Relaxed structures: Hf3TiO8

In Hf3TiO8, every O atom was replaced by S or Se. Each began in the structure of Hf3TiO8, and the atoms and the lattice relaxed within its symmetry.

Hf3TiO8 (Cmmm), unstable to distortion according to a learned potential, relaxed in PBEsol (VASP):
{"group": "Cmmm", "cell": {"a": 7.008, "b": 9.932, "c": 3.52}, "sites": [["Hf", "2a", 0, 0, 0], ["Hf", "4f", 0.25, 0.25, 0.5], ["O", "4j", 0, 0.1257, 0.5], ["O", "4j", 0, 0.3797, 0.5], ["O", "8p", 0.244, 0.3766, 0], ["Ti", "2b", 0, 0.5, 0]]}
